Relaxed structures: ScCr2AlS6

One point defect at a time was put into ScCr2AlS6: Cr vacancy (site 2 of 2); Al-on-Cr antisite (site 2 of 2). The perfect cell has 30 atoms. Its lattice was held, and the atoms relaxed.

A neutral Cr vacancy (site 2 of 2) in ScCr2AlS6 (R3), 30-atom cell, spin-polarized, relaxed in r2SCAN:
29
Lattice="3.0661 5.3106 0 3.0661 -5.3106 0 0 0 -16.6911" pbc="T T T"
Sc 0 0 -16.534
Cr 3.066 1.77 -16.224
S 2.092 0.044 -15.082
S 5.048 1.789 -15.082
S 2.059 3.477 -15.082
Al 3.066 -1.77 -13.836
S 3.872 -3.441 -12.303
S 1.216 -1.633 -12.303
S 4.11 -0.237 -12.303
Sc 3.066 1.77 -11.178
Cr 3.066 -1.77 -10.832
S 2.11 0.074 -9.465
S 5.014 1.79 -9.465
S 2.075 3.447 -9.465
Al 0 0 -8.362
Cr 3.066 1.77 -7.981
S 4.285 0.091 -6.773
S 1.002 1.554 -6.773
S 3.91 3.666 -6.773
Sc 3.066 -1.77 -5.574
Cr 0 0 -5.147
S 2.105 -3.463 -3.891
S 5.012 -1.756 -3.891
S 2.081 -0.092 -3.891
Al 3.066 1.77 -2.76
Cr 3.066 -1.77 -2.36
S 3.95 0.119 -1.204
S 1.194 1.83 -1.204
S 4.054 3.361 -1.204

A neutral Cr vacancy (site 2 of 2) in ScCr2AlS6 (R3), 30-atom cell, spin-polarized, relaxed in PBEsol:
29
Lattice="3.0277 5.2441 0 3.0277 -5.2441 0 0 0 -16.48" pbc="T T T"
Sc 0 0 -16.31
Cr 3.028 1.748 -15.975
S 2.049 0.101 -14.837
S 4.943 1.724 -14.837
S 2.091 3.419 -14.837
Al 3.028 -1.748 -13.671
S 3.781 -3.451 -12.132
S 1.176 -1.549 -12.132
S 4.126 -0.244 -12.132
Sc 3.028 1.748 -11.072
Cr 3.028 -1.748 -10.795
S 2.116 0.049 -9.36
S 4.955 1.808 -9.36
S 2.012 3.387 -9.36
Al 0 0 -8.293
Cr 3.028 1.748 -7.919
S 4.223 0.117 -6.699
S 1.017 1.529 -6.699
S 3.843 3.599 -6.699
Sc 3.028 -1.748 -5.498
Cr 0 0 -5.103
S 2.099 -3.441 -3.844
S 4.958 -1.706 -3.844
S 2.026 -0.098 -3.844
Al 3.028 1.748 -2.705
Cr 3.028 -1.748 -2.339
S 3.88 0.098 -1.174
S 1.172 1.835 -1.174
S 4.031 3.311 -1.174

A neutral Al-on-Cr antisite (site 2 of 2) in ScCr2AlS6 (R3), 30-atom cell, spin-polarized, relaxed in r2SCAN:
30
Lattice="3.0661 5.3106 0 3.0661 -5.3106 0 0 0 -16.6911" pbc="T T T"
Cr 3.066 1.77 -16.29
S 1.947 0.032 -15.02
S 5.131 1.67 -15.02
S 2.12 3.608 -15.02
Al 3.066 -1.77 -13.923
Al 0 0 -13.479
S 3.914 -3.412 -12.331
S 1.22 -1.684 -12.331
S 4.064 -0.215 -12.331
Sc 3.066 1.77 -11.13
Cr 3.066 -1.77 -10.707
S 2.105 0.074 -9.462
S 5.016 1.786 -9.462
S 2.077 3.451 -9.462
Al 0 0 -8.332
Cr 3.066 1.77 -7.951
S 4.286 0.093 -6.769
S 1.004 1.552 -6.769
S 3.908 3.665 -6.769
Sc 3.066 -1.77 -5.574
Cr 0 0 -5.142
S 2.106 -3.464 -3.902
S 5.013 -1.755 -3.902
S 2.08 -0.092 -3.902
Al 3.066 1.77 -2.772
Cr 3.066 -1.77 -2.391
S 3.917 0.125 -1.211
S 1.216 1.857 -1.211
S 4.066 3.33 -1.211
Sc 0 0 -0.001

A neutral Al-on-Cr antisite (site 2 of 2) in ScCr2AlS6 (R3), 30-atom cell, spin-polarized, relaxed in PBEsol:
30
Lattice="3.0277 5.2441 0 3.0277 -5.2441 0 0 0 -16.48" pbc="T T T"
Cr 3.028 1.748 -16.11
S 1.938 0.06 -14.842
S 5.035 1.648 -14.842
S 2.11 3.536 -14.842
Al 3.028 -1.748 -13.753
Al 0 0 -13.316
S 3.867 -3.366 -12.165
S 1.207 -1.666 -12.165
S 4.01 -0.212 -12.165
Sc 3.028 1.748 -10.962
Cr 3.028 -1.748 -10.571
S 2.097 0.051 -9.328
S 4.962 1.791 -9.328
S 2.023 3.402 -9.328
Al 0 0 -8.223
Cr 3.028 1.748 -7.855
S 4.222 0.117 -6.675
S 1.018 1.529 -6.675
S 3.843 3.598 -6.675
Sc 3.028 -1.748 -5.497
Cr 0 0 -5.084
S 2.101 -3.439 -3.852
S 4.955 -1.706 -3.852
S 2.027 -0.1 -3.852
Al 3.028 1.748 -2.748
Cr 3.028 -1.748 -2.377
S 3.856 0.103 -1.203
S 1.189 1.853 -1.203
S 4.038 3.288 -1.203
Sc 0 0 -0.003
